Relaxed structures: W2TiSiC4

In W2TiSiC4, one C atom in 16 (next to 4 W) was replaced by B, N or Ge. All runs used one cell of 32 atoms, in which the atoms and the lattice relaxed.

W2TiSiC4 (P3m1), relaxed in HSEsol:
{"group": "P3m1", "cell": {"a": 3.175, "c": 10.925}, "sites": [["C", "1a", 0, 0, 0.512], ["C", "1a", 0, 0, 0.9911], ["C", "1b", "1/3", "2/3", 0.2537], ["C", "1c", "2/3", "1/3", 0.7354], ["Si", "1c", "2/3", "1/3", 0.5533], ["Ti", "1a", 0, 0, 0.3155], ["W", "1a", 0, 0, 0.8128], ["W", "1b", "1/3", "2/3", 0.0742]]}

B substituting for C (next to 4 W) in W2TiSiC4 (P3m1), 1 in 16, relaxed in r2SCAN:
{"group": "P3m1", "cell": {"a": 6.429, "c": 10.991}, "sites": [["B", "1a", 0, 0, 0.9926], ["C", "1a", 0, 0, 0.4928], ["C", "1b", "1/3", "2/3", 0.7454], ["C", "1c", "2/3", "1/3", 0.263], ["C", "3d", 0.0096, 0.5048, 0.013], ["C", "3d", 0.1624, 0.3249, 0.2662], ["C", "3d", 0.3354, 0.1677, 0.7465], ["C", "3d", 0.5001, 0.0002, 0.4862], ["Si", "1c", "2/3", "1/3", 0.4441], ["Si", "3d", 0.1653, 0.3306, 0.4455], ["Ti", "1a", 0, 0, 0.6906], ["Ti", "3d", 0.5, 0.0001, 0.6828], ["W", "1a", 0, 0, 0.1825], ["W", "1b", "1/3", "2/3", 0.926], ["W", "3d", 0.0048, 0.5024, 0.1909], ["W", "3d", 0.3576, 0.1788, 0.9258]]}

B substituting for C (next to 4 W) in W2TiSiC4 (P3m1), 1 in 16, relaxed in PBEsol:
{"group": "P3m1", "cell": {"a": 6.392, "c": 10.975}, "sites": [["B", "1a", 0, 0, 0.9923], ["C", "1a", 0, 0, 0.4943], ["C", "1b", "1/3", "2/3", 0.7442], ["C", "1c", "2/3", "1/3", 0.2634], ["C", "3d", 0.0097, 0.5049, 0.0129], ["C", "3d", 0.1621, 0.3243, 0.2671], ["C", "3d", 0.336, 0.168, 0.7458], ["C", "3d", 0.5002, 0.0003, 0.4867], ["Si", "1c", "2/3", "1/3", 0.445], ["Si", "3d", 0.1651, 0.3303, 0.447], ["Ti", "1a", 0, 0, 0.691], ["Ti", "3d", 0, 0.5, 0.682], ["W", "1a", 0, 0, 0.1822], ["W", "1b", "1/3", "2/3", 0.9245], ["W", "3d", 0.0051, 0.5026, 0.1909], ["W", "3d", 0.3576, 0.1788, 0.9247]]}

B substituting for C (next to 4 W) in W2TiSiC4 (P3m1), 1 in 16, relaxed in HSE06:
{"group": "P3m1", "cell": {"a": 6.406, "c": 10.954}, "sites": [["B", "1a", 0, 0, 0.9902], ["C", "1a", 0, 0, 0.4938], ["C", "1b", "1/3", "2/3", 0.744], ["C", "1c", "2/3", "1/3", 0.2622], ["C", "3d", 0.0113, 0.5057, 0.0136], ["C", "3d", 0.1614, 0.3228, 0.2659], ["C", "3d", 0.335, 0.1675, 0.746], ["C", "3d", 0.5002, 0.0003, 0.4865], ["Si", "1c", "2/3", "1/3", 0.4447], ["Si", "3d", 0.1651, 0.3302, 0.4464], ["Ti", "1a", 0, 0, 0.6917], ["Ti", "3d", 0.5003, 0.0005, 0.6835], ["W", "1a", 0, 0, 0.1807], ["W", "1b", "1/3", "2/3", 0.9249], ["W", "3d", 0.0056, 0.5028, 0.191], ["W", "3d", 0.3593, 0.1796, 0.9257]]}

N substituting for C (next to 4 W) in W2TiSiC4 (P3m1), 1 in 16, relaxed in r2SCAN:
{"group": "P3m1", "cell": {"a": 6.407, "c": 10.97}, "sites": [["C", "1a", 0, 0, 0.4835], ["C", "1b", "1/3", "2/3", 0.7476], ["C", "1c", "2/3", "1/3", 0.2666], ["C", "3d", 0.1706, 0.3411, 0.2641], ["C", "3d", 0.3338, 0.1669, 0.7474], ["C", "3d", 0.5, 0, 0.4885], ["C", "3d", 0.5027, 0.0055, 0.004], ["N", "1a", 0, 0, 0.022], ["Si", "1c", "2/3", "1/3", 0.445], ["Si", "3d", 0.1677, 0.3354, 0.4453], ["Ti", "1a", 0, 0, 0.6844], ["Ti", "3d", 0.5003, 0.0006, 0.685], ["W", "1a", 0, 0, 0.197], ["W", "1b", "1/3", "2/3", 0.9264], ["W", "3d", 0.3166, 0.1583, 0.9269], ["W", "3d", 0.5023, 0.0045, 0.1841]]}

N substituting for C (next to 4 W) in W2TiSiC4 (P3m1), 1 in 16, relaxed in PBEsol:
{"group": "P3m1", "cell": {"a": 6.369, "c": 10.964}, "sites": [["C", "1a", 0, 0, 0.4852], ["C", "1b", "1/3", "2/3", 0.7466], ["C", "1c", "2/3", "1/3", 0.2675], ["C", "3d", 0, 0.5, 0.4892], ["C", "3d", 0.1696, 0.3392, 0.265], ["C", "3d", 0.3334, 0.1667, 0.7466], ["C", "3d", 0.5021, 0.0043, 0.0047], ["N", "1a", 0, 0, 0.0183], ["Si", "1c", "2/3", "1/3", 0.4468], ["Si", "3d", 0.1675, 0.335, 0.4467], ["Ti", "1a", 0, 0, 0.6832], ["Ti", "3d", 0.5003, 0.0006, 0.6845], ["W", "1a", 0, 0, 0.1938], ["W", "1b", "1/3", "2/3", 0.9252], ["W", "3d", 0.3198, 0.1599, 0.9258], ["W", "3d", 0.502, 0.004, 0.1846]]}

N substituting for C (next to 4 W) in W2TiSiC4 (P3m1), 1 in 16, relaxed in HSE06:
{"group": "P3m1", "cell": {"a": 6.389, "c": 10.911}, "sites": [["C", "1a", 0, 0, 0.481], ["C", "1b", "1/3", "2/3", 0.7463], ["C", "1c", "2/3", "1/3", 0.2678], ["C", "3d", 0.0002, 0.5001, 0.4896], ["C", "3d", 0.1727, 0.3453, 0.2626], ["C", "3d", 0.3322, 0.1661, 0.7468], ["C", "3d", 0.5031, 0.0061, 0.003], ["N", "1a", 0, 0, 0.0257], ["Si", "1c", "2/3", "1/3", 0.4459], ["Si", "3d", 0.1683, 0.3367, 0.4455], ["Ti", "1a", 0, 0, 0.6839], ["Ti", "3d", 0.5005, 0.0011, 0.6863], ["W", "1a", 0, 0, 0.2004], ["W", "1b", "1/3", "2/3", 0.9259], ["W", "3d", 0.3129, 0.1565, 0.9271], ["W", "3d", 0.5036, 0.0072, 0.1828]]}

Ge substituting for C (next to 4 W) in W2TiSiC4 (P3m1), 1 in 16, relaxed in r2SCAN:
{"group": "P3m1", "cell": {"a": 6.473, "c": 11.176}, "sites": [["C", "1a", 0, 0, 0.4748], ["C", "1b", "1/3", "2/3", 0.7459], ["C", "1c", "2/3", "1/3", 0.2653], ["C", "3d", 0.0134, 0.5067, 0.0098], ["C", "3d", 0.1786, 0.3572, 0.2713], ["C", "3d", 0.3251, 0.1625, 0.7385], ["C", "3d", 0.5007, 0.0013, 0.4898], ["Ge", "1a", 0, 0, 0.0252], ["Si", "1c", "2/3", "1/3", 0.4448], ["Si", "3d", 0.171, 0.3421, 0.4456], ["Ti", "1a", 0, 0, 0.6721], ["Ti", "3d", 0.0039, 0.5019, 0.683], ["W", "1a", 0, 0, 0.2386], ["W", "1b", "1/3", "2/3", 0.9284], ["W", "3d", 0.3906, 0.1953, 0.9123], ["W", "3d", 0.5007, 0.0015, 0.1872]]}

Ge substituting for C (next to 4 W) in W2TiSiC4 (P3m1), 1 in 16, relaxed in PBEsol:
{"group": "P3m1", "cell": {"a": 6.376, "c": 11.264}, "sites": [["C", "1a", 0, 0, 0.4705], ["C", "1b", "1/3", "2/3", 0.7427], ["C", "1c", "2/3", "1/3", 0.267], ["C", "3d", 0.0108, 0.5054, 0.0062], ["C", "3d", 0.1831, 0.3661, 0.2729], ["C", "3d", 0.3217, 0.1608, 0.7391], ["C", "3d", 0.5012, 0.0024, 0.4908], ["Ge", "1a", 0, 0, 0.0417], ["Si", "1c", "2/3", "1/3", 0.4441], ["Si", "3d", 0.1729, 0.3458, 0.4468], ["Ti", "1a", 0, 0, 0.666], ["Ti", "3d", 0.0018, 0.5009, 0.6808], ["W", "1a", 0, 0, 0.2587], ["W", "1b", "1/3", "2/3", 0.9212], ["W", "3d", 0.3758, 0.1879, 0.9116], ["W", "3d", 0.5011, 0.0022, 0.1837]]}

Ge substituting for C (next to 4 W) in W2TiSiC4 (P3m1), 1 in 16, relaxed in HSEsol:
{"group": "P3m1", "cell": {"a": 6.357, "c": 11.199}, "sites": [["C", "1a", 0, 0, 0.4703], ["C", "1b", "1/3", "2/3", 0.7433], ["C", "1c", "2/3", "1/3", 0.2659], ["C", "3d", 0.0094, 0.5047, 0.0069], ["C", "3d", 0.182, 0.3641, 0.2729], ["C", "3d", 0.3208, 0.1604, 0.7383], ["C", "3d", 0.501, 0.0021, 0.4915], ["Ge", "1a", 0, 0, 0.0393], ["Si", "1c", "2/3", "1/3", 0.4441], ["Si", "3d", 0.1729, 0.3459, 0.4464], ["Ti", "1a", 0, 0, 0.6669], ["Ti", "3d", 0.002, 0.501, 0.6822], ["W", "1a", 0, 0, 0.2556], ["W", "1b", "1/3", "2/3", 0.923], ["W", "3d", 0.3781, 0.189, 0.9113], ["W", "3d", 0.5004, 0.0007, 0.1837]]}

Ge substituting for C (next to 4 W) in W2TiSiC4 (P3m1), 1 in 16, relaxed in HSE06:
{"group": "P3m1", "cell": {"a": 6.4, "c": 11.242}, "sites": [["C", "1a", 0, 0, 0.4702], ["C", "1b", "1/3", "2/3", 0.7444], ["C", "1c", "2/3", "1/3", 0.2657], ["C", "3d", 0.0094, 0.5047, 0.0074], ["C", "3d", 0.1815, 0.3629, 0.2727], ["C", "3d", 0.3214, 0.1607, 0.7383], ["C", "3d", 0.5009, 0.0018, 0.4912], ["Ge", "1a", 0, 0, 0.0375], ["Si", "1c", "2/3", "1/3", 0.4439], ["Si", "3d", 0.1728, 0.3456, 0.4458], ["Ti", "1a", 0, 0, 0.6679], ["Ti", "3d", 0.0025, 0.5012, 0.6825], ["W", "1a", 0, 0, 0.2536], ["W", "1b", "1/3", "2/3", 0.9245], ["W", "3d", 0.3803, 0.1901, 0.9113], ["W", "3d", 0.5003, 0.0006, 0.1841]]}
